Computed properties of NbVN2 (Cm)

This crystal was built from NbVN2 (Pmm2; itself made from NbN by substitution) by rearranging the V and Nb atoms into a pattern of space group Cm.

We optimised the atoms and lattice with plane-wave PBEsol in VASP, keeping the symmetry. For comparison we relaxed it with the machine-learned potential MACE-MPA-0 and PBE (our DFT code).

Computing times, on virtual CPUs of a shared Intel Xeon (Granite Rapids) server
Method | k-points | One run
PBEsol (VASP) | 7×7×7 | not given
PBE (our DFT code) | 7×7×7 | 94 s on 1 CPU
r2SCAN (our DFT code) | 7×7×7 | 3.5 min on 2 CPUs
MACE-MPA-0 | n/a | 1.1 s on 1 CPU
One run is the wall time to compute the 16-atom cell from scratch, at fixed geometry with those k-points, plus any analysis of its bands, orbitals and charges, which differs between methods.

The density of states is a broadened average over interpolated bands, and can be 20% or more from the value at the Fermi level itself. The k-mesh alone can make changes of about 3% in the density of states, so its trend here is hardly resolved.

The crystal is monoclinic, Cm (No. 8), with a = 9.828 Å, b = 5.674 Å, c = 7.368 Å, β = 131.8°. Its sites are N 2a (0.320, 0, 0.990), 2a (0.579, 0, 0.504), 2a (0.824, 0, 0.989), 2a (0.085, 0, 0.517), 4b (0.075, 0.243, 0.995), 4b (0.329, 0.251, 0.506); V 2a (0.038, 0, 0.754), 2a (0.283, 0, 0.246), 4b (0.285, 0.249, 0.750); Nb 2a (0.533, 0, 0.746), 2a (0.787, 0, 0.254), 4b (0.035, 0.250, 0.250).

At 0 K, MACE-MPA-0 finds no imaginary vibration at the zone centre. In PBEsol another ordering, of space group Imm2, lies 8 meV/atom lower.

Property | PBEsol | MACE-MPA-0 | PBE
Formation energy (eV/atom) | −1.333 | −0.927 | −1.094
Volume per atom (Å³) | 9.57 | 9.96 | 9.85
Bulk modulus (GPa) | n/a | 316 | n/a
Density of states within 0.4 eV of E_F (states/eV per atom) | 0.18 | n/a | 0.19

It has no band gap in PBEsol, and the states at the Fermi level are mainly V d and Nb d.